Relaxed structures: Nb4WCN4

In Nb4WCN4, one N atom in 16 (site 2 of 4) was replaced by P or S. All runs used one cell of 40 atoms, in which the atoms and the lattice relaxed.

P substituting for N (site 2 of 4) in Nb4WCN4 (P3m1), 1 in 16, relaxed in PBEsol (VASP):
{"group": "P3m1", "cell": {"a": 5.913, "c": 14.376}, "sites": [["C", "1a", 0, 0, 0.7978], ["C", "3d", 0.5002, 0.0003, 0.7978], ["N", "1a", 0, 0, 0.4077], ["N", "1a", 0, 0, 0.5939], ["N", "1a", 0, 0, 0.9988], ["N", "3d", 0.0041, 0.502, 0.2027], ["N", "3d", 0.5, 0, 0.5936], ["N", "3d", 0.5019, 0.0038, 0.407], ["N", "3d", 0.5022, 0.0044, 0.9993], ["Nb", "1c", "2/3", "1/3", 0.0998], ["Nb", "1c", "2/3", "1/3", 0.3009], ["Nb", "1c", "2/3", "1/3", 0.7003], ["Nb", "1c", "2/3", "1/3", 0.8976], ["Nb", "3d", 0.1661, 0.3322, 0.8971], ["Nb", "3d", 0.1668, 0.3336, 0.7004], ["Nb", "3d", 0.1732, 0.3464, 0.0952], ["Nb", "3d", 0.1734, 0.3469, 0.3055], ["P", "1a", 0, 0, 0.2007], ["W", "1c", "2/3", "1/3", 0.5012], ["W", "3d", 0.1663, 0.3326, 0.5018]]}

S substituting for N (site 2 of 4) in Nb4WCN4 (P3m1), 1 in 16, relaxed in PBEsol (VASP):
{"group": "P3m1", "cell": {"a": 5.91, "c": 14.357}, "sites": [["C", "1a", 0, 0, 0.7979], ["C", "3d", 0.5002, 0.0005, 0.7979], ["N", "1a", 0, 0, 0.4069], ["N", "1a", 0, 0, 0.5938], ["N", "1a", 0, 0, 0.9999], ["N", "3d", 0, 0.5, 0.5935], ["N", "3d", 0.0038, 0.5019, 0.2027], ["N", "3d", 0.5016, 0.0031, 0.4059], ["N", "3d", 0.5016, 0.0032, 0.0001], ["Nb", "1c", "2/3", "1/3", 0.1], ["Nb", "1c", "2/3", "1/3", 0.3012], ["Nb", "1c", "2/3", "1/3", 0.7001], ["Nb", "1c", "2/3", "1/3", 0.8976], ["Nb", "3d", 0.1662, 0.3323, 0.8972], ["Nb", "3d", 0.1668, 0.3335, 0.7002], ["Nb", "3d", 0.1729, 0.3458, 0.0956], ["Nb", "3d", 0.1733, 0.3467, 0.3056], ["S", "1a", 0, 0, 0.2007], ["W", "1c", "2/3", "1/3", 0.5011], ["W", "3d", 0.1664, 0.3328, 0.5016]]}
